Mg2HgZn3O6 (C2)

This crystal was modelled from CdZnO2 (P-4m2; itself made from ZnO by substitution) by replacing Cd by Mg, then replacing 33.3% of the Mg by Hg in an ordered pattern.

The geometry is from PBEsol (VASP, 520 eV cutoff) under symmetry constraints. Single-point runs followed with the hybrid HSE06@PBE (GPAW). Values from the machine-learned potential MACE-MPA-0+D3(BJ) follow a separate relaxation.

Computing times, on virtual CPUs of a shared server
Method | k-points | One run
PBEsol (VASP) | 6×6×4 | not given
mBJ (VASP) | 6×6×4 | not given
HSE06@PBE (GPAW) | 3×3×2 | 3.8 min on 4 CPUs
MACE-MPA-0+D3(BJ) | n/a | under 1 s on 1 CPU
One run is the wall time to compute the 12-atom cell from scratch, at fixed geometry with those k-points, plus any analysis of its bands, orbitals and charges, which differs between methods.

Spin-orbit coupling is left out of the properties listed below, though the crystal holds Hg.

data_Mg2HgZn3O6
_symmetry_space_group_name_H-M 'C2'
_symmetry_Int_Tables_number 5
_cell_length_a 10.38
_cell_length_b 4.677
_cell_length_c 6.581
_cell_angle_alpha 90
_cell_angle_beta 108.24
_cell_angle_gamma 90
loop_
_atom_site_label
_atom_site_fract_x
_atom_site_fract_y
_atom_site_fract_z
O1 0.0027 0.7225 0.2764
O2 0.1672 0.2458 0.5785
O3 0.1857 0.2829 0.0918
Zn1 0.1662 0.4949 0.8239
Zn2 0 0.0068 0.5
Hg1 0 0.0026 0
Mg1 0.1703 0.4992 0.3387

Band gap (eV): PBEsol gives 0.59, HSE06@PBE gives 2.19
Formation energy (eV/atom): PBEsol gives −1.667, MACE-MPA-0+D3(BJ) gives −1.778
Volume per atom (Å³): PBEsol gives 12.64, MACE-MPA-0+D3(BJ) gives 12.84
Bulk modulus (GPa): MACE-MPA-0+D3(BJ) gives 116

In PBEsol the gap is direct in this ordered cell; the valence edge is mainly O p.

At 0 K, MACE-MPA-0+D3(BJ) finds no imaginary vibration in a supercell of 24 atoms. Its PBEsol energy of mixing from MgZnO2 and HgZnO2 in the P-4m2 structure is +6 meV/atom.